Computed properties of TaVNi6 (Pmm2)

TaVNi6 was derived from TaNi3 (Pmmn) by making a 1 + 1 superlattice of Ta and V (100) planes.

We optimised the atoms and lattice with plane-wave r2SCAN in VASP, keeping the symmetry. For comparison we relaxed it with PBEsol (VASP) and the machine-learned potential PET-OMat-S.

Computing times, on virtual CPUs of a shared Intel Xeon server
Method | k-points | One run
r2SCAN (VASP) | 9×8×8 | not given
r2SCAN (GPAW) | 9×8×8 | 7.8 min on 8 CPUs
PBEsol (VASP) | 9×8×8 | not given
TM (VASP) | 9×8×8 | not given
LAK (VASP) | 9×8×8 | not given
PET-OMat-S | n/a | under 1 s on 1 CPU
One run is the wall time to compute the 8-atom cell from scratch, at fixed geometry with those k-points, plus any analysis of its bands, orbitals and charges, which differs between methods.

The properties listed below are for a state with no moment on Ni. The density of states is a broadened average over interpolated bands, and can be 20% or more from the value at the Fermi level itself.

The crystal is orthorhombic (Pmm2). Its primitive cell in POSCAR format:
TaVNi6
1.0
0 0 -4.1396
0 -4.4268 0
-5.0129 0 0
Ni V Ta
6 1 1
Direct
0.5 0.8158 0
0 0.1668 0.5
0.5 0.3419 0.7417
0 0.6631 0.7431
0.5 0.3419 0.2583
0 0.6631 0.2569
0.5 0.8507 0.5
0 0.1566 0

Property | r2SCAN | PBEsol | PET-OMat-S
Formation energy (eV/atom) | −0.263 | −0.311 | −0.291
Volume per atom (Å³) | 11.48 | 11.36 | 11.74
Bulk modulus (GPa) | n/a | n/a | 215
Density of states within 0.4 eV of E_F (states/eV per atom) | 0.72 | 0.76 | n/a

It has no band gap in r2SCAN, and the states at the Fermi level are mainly Ni d and V d.

At 0 K, PET-OMat-S finds no imaginary vibration in a supercell of 64 atoms.